Relaxed structures: Ge3Si3N8

In Ge3Si3N8, every Ge atom was replaced by Ti, Zr or Hf. Each began in the structure of Ge3Si3N8, and the atoms and the lattice relaxed within its symmetry.

Hf3Si3N8 (P-6), held on the lattice of Ge3Si3N8, relaxed in PBE:
{"group": "P-6", "cell": {"a": 7.891, "c": 3.017}, "sites": [["Hf", "3k", 0.128, 0.3918, 0.5], ["N", "1d", "1/3", "2/3", 0.5], ["N", "1e", "2/3", "1/3", 0], ["N", "3j", 0.2783, 0.0399, 0], ["N", "3k", 0.3973, 0.3801, 0.5], ["Si", "3j", 0.432, 0.2865, 0]]}
